Relaxed structures: Si2CGe

In Si2CGe, every Si atom was replaced by Sn or Pb. Each began in the structure of Si2CGe, and the atoms and the lattice relaxed within its symmetry.

Pb2CGe (P-4m2), relaxed in PBEsol:
{"group": "P-4m2", "cell": {"a": 4.013, "c": 6.133}, "sites": [["C", "1b", 0.5, 0.5, 0], ["Ge", "1d", 0, 0, 0.5], ["Pb", "2g", 0, 0.5, 0.206]]}
